Relaxed structures: Nb3Se12I

In Nb3Se12I, a fraction x of the Nb atoms was replaced by Ta. Every composition used one cell of 64 atoms with 12 of these sites, and the atoms and the lattice relaxed.

Nb3Se12I (P4/mnc), relaxed in PBEsol:
{"group": "P4/mnc", "cell": {"a": 9.402, "c": 19.033}, "sites": [["I", "4e", 0, 0, 0.1276], ["Nb", "4d", 0, 0.5, 0.25], ["Nb", "8f", 0, 0.5, 0.0793], ["Se", "8h", 0.0201, 0.2733, 0.5], ["Se", "8h", 0.1096, 0.7018, 0], ["Se", "16i", 0.05, 0.7155, 0.3287], ["Se", "16i", 0.1263, 0.3115, 0.1604]]}

Nb3Se12I (P4/mnc), relaxed in r2SCAN:
{"group": "P4/mnc", "cell": {"a": 9.729, "c": 19.282}, "sites": [["I", "4e", 0, 0, 0.1344], ["Nb", "4d", 0, 0.5, 0.25], ["Nb", "8f", 0, 0.5, 0.0785], ["Se", "8h", 0.0148, 0.2791, 0.5], ["Se", "8h", 0.1059, 0.6969, 0], ["Se", "16i", 0.047, 0.7097, 0.3279], ["Se", "16i", 0.1246, 0.3189, 0.16]]}

Nb3Se12I (P4/mnc), relaxed in HISS:
{"group": "P4/mnc", "cell": {"a": 9.768, "c": 19.131}, "sites": [["I", "4e", 0, 0, 0.1356], ["Nb", "4d", 0, 0.5, 0.25], ["Nb", "8f", 0, 0.5, 0.0782], ["Se", "8h", 0.0152, 0.2825, 0.5], ["Se", "8h", 0.1054, 0.6934, 0], ["Se", "16i", 0.0464, 0.7062, 0.3282], ["Se", "16i", 0.1238, 0.3227, 0.1604]]}

TaNb5Se24I2 (Cccm), relaxed in r2SCAN:
{"group": "Cccm", "cell": {"a": 13.748, "b": 13.759, "c": 19.284}, "sites": [["I", "8k", 0.25, 0.25, 0.1348], ["Nb", "4b", 0, 0.5, 0.25], ["Nb", "8i", 0, 0, 0.0782], ["Nb", "8j", 0, 0.5, 0.0786], ["Se", "8l", 0.0448, 0.1517, 0], ["Se", "8l", 0.1031, 0.3822, 0.5], ["Se", "8l", 0.1185, 0.1027, 0.5], ["Se", "8l", 0.1514, 0.4544, 0], ["Se", "16m", 0.0281, 0.3472, 0.16], ["Se", "16m", 0.0809, 0.1279, 0.3276], ["Se", "16m", 0.1285, 0.4188, 0.3279], ["Se", "16m", 0.1526, 0.029, 0.1602], ["Ta", "4a", 0, 0, 0.25]]}

Ta2NbSe12I (P-421c), relaxed in r2SCAN:
{"group": "P-42_1c", "cell": {"a": 9.717, "c": 19.262}, "sites": [["I", "4c", 0, 0, 0.1346], ["Nb", "4d", 0, 0.5, 0.4206], ["Se", "8e", 0.0179, 0.2799, 0.5017], ["Se", "8e", 0.047, 0.7071, 0.6744], ["Se", "8e", 0.0482, 0.7117, 0.3303], ["Se", "8e", 0.1069, 0.6958, 0.0013], ["Se", "8e", 0.1209, 0.3189, 0.1613], ["Se", "8e", 0.1265, 0.318, 0.8407], ["Ta", "4d", 0, 0.5, 0.0789], ["Ta", "4d", 0, 0.5, 0.2554]]}

Ta2NbSe12I (P-421c), relaxed in HISS:
{"group": "P-42_1c", "cell": {"a": 9.752, "c": 19.139}, "sites": [["I", "4c", 0, 0, 0.1349], ["Nb", "4d", 0, 0.5, 0.4217], ["Se", "8e", 0.0177, 0.2825, 0.5016], ["Se", "8e", 0.0462, 0.7048, 0.6738], ["Se", "8e", 0.0472, 0.7079, 0.3305], ["Se", "8e", 0.1065, 0.6928, 0.0015], ["Se", "8e", 0.1209, 0.322, 0.1616], ["Se", "8e", 0.1254, 0.3217, 0.8405], ["Ta", "4d", 0, 0.5, 0.0788], ["Ta", "4d", 0, 0.5, 0.2543]]}

Ta11NbSe48I4 (P2), relaxed in r2SCAN:
{"group": "P2", "cell": {"a": 9.703, "b": 19.241, "c": 9.716, "beta": 90.02}, "sites": [["I", "1a", 0, 0.1325, 0], ["I", "1a", 0, 0.8682, 0], ["I", "1d", 0.5, 0.3676, 0.5], ["I", "1d", 0.5, 0.634, 0.5], ["Nb", "1c", 0.5, 0.5768, 0], ["Se", "2e", 0.0187, 0.5037, 0.72], ["Se", "2e", 0.047, 0.6767, 0.2928], ["Se", "2e", 0.0488, 0.3329, 0.2887], ["Se", "2e", 0.1067, 0.0029, 0.3045], ["Se", "2e", 0.1214, 0.1637, 0.6813], ["Se", "2e", 0.1255, 0.8436, 0.6821], ["Se", "2e", 0.1816, 0.6637, 0.6213], ["Se", "2e", 0.1823, 0.3436, 0.6256], ["Se", "2e", 0.1959, 0.5029, 0.3937], ["Se", "2e", 0.2073, 0.1768, 0.4532], ["Se", "2e", 0.2115, 0.8329, 0.4515], ["Se", "2e", 0.2204, 0.0037, 0.5189], ["Se", "2e", 0.2793, 0.4959, 0.018], ["Se", "2e", 0.2881, 0.6674, 0.9516], ["Se", "2e", 0.2927, 0.3229, 0.9532], ["Se", "2e", 0.3042, 0.9971, 0.8935], ["Se", "2e", 0.3176, 0.1563, 0.1256], ["Se", "2e", 0.3184, 0.8366, 0.1213], ["Se", "2e", 0.3736, 0.657, 0.1819], ["Se", "2e", 0.3788, 0.3362, 0.1812], ["Se", "2e", 0.3928, 0.4962, 0.8042], ["Se", "2e", 0.4512, 0.1668, 0.7884], ["Se", "2e", 0.453, 0.8234, 0.7929], ["Se", "2e", 0.4811, 0.9963, 0.2198], ["Ta", "1b", 0, 0.0811, 0.5], ["Ta", "1b", 0, 0.2578, 0.5], ["Ta", "1b", 0, 0.4231, 0.5], ["Ta", "1b", 0, 0.5812, 0.5], ["Ta", "1b", 0, 0.7575, 0.5], ["Ta", "1b", 0, 0.9232, 0.5], ["Ta", "1c", 0.5, 0.077, 0], ["Ta", "1c", 0.5, 0.2417, 0], ["Ta", "1c", 0.5, 0.4187, 0], ["Ta", "1c", 0.5, 0.7425, 0], ["Ta", "1c", 0.5, 0.9188, 0]]}

Ta3Se12I (P4/mnc), relaxed in PBEsol (doubtful):
{"group": "P4/mnc", "cell": {"a": 9.385, "c": 19.028}, "sites": [["I", "4e", 0, 0, 0.1246], ["Se", "8h", 0.0245, 0.2735, 0.5], ["Se", "8h", 0.1111, 0.7009, 0], ["Se", "16i", 0.0507, 0.7152, 0.3289], ["Se", "16i", 0.1251, 0.3105, 0.1604], ["Ta", "4d", 0, 0.5, 0.25], ["Ta", "8f", 0, 0.5, 0.0793]]}

Ta3Se12I (P4/mnc), relaxed in r2SCAN:
{"group": "P4/mnc", "cell": {"a": 9.712, "c": 19.221}, "sites": [["I", "4e", 0, 0, 0.1325], ["Se", "8h", 0.0179, 0.2792, 0.5], ["Se", "8h", 0.1064, 0.6961, 0], ["Se", "16i", 0.0478, 0.7091, 0.328], ["Se", "16i", 0.1234, 0.3182, 0.1599], ["Ta", "4d", 0, 0.5, 0.25], ["Ta", "8f", 0, 0.5, 0.0785]]}

Ta3Se12I (P4/mnc), relaxed in HISS:
{"group": "P4/mnc", "cell": {"a": 9.751, "c": 19.123}, "sites": [["I", "4e", 0, 0, 0.1341], ["Se", "8h", 0.0181, 0.2823, 0.5], ["Se", "8h", 0.1062, 0.6928, 0], ["Se", "16i", 0.0469, 0.7063, 0.3283], ["Se", "16i", 0.123, 0.3217, 0.1604], ["Ta", "4d", 0, 0.5, 0.25], ["Ta", "8f", 0, 0.5, 0.0785]]}
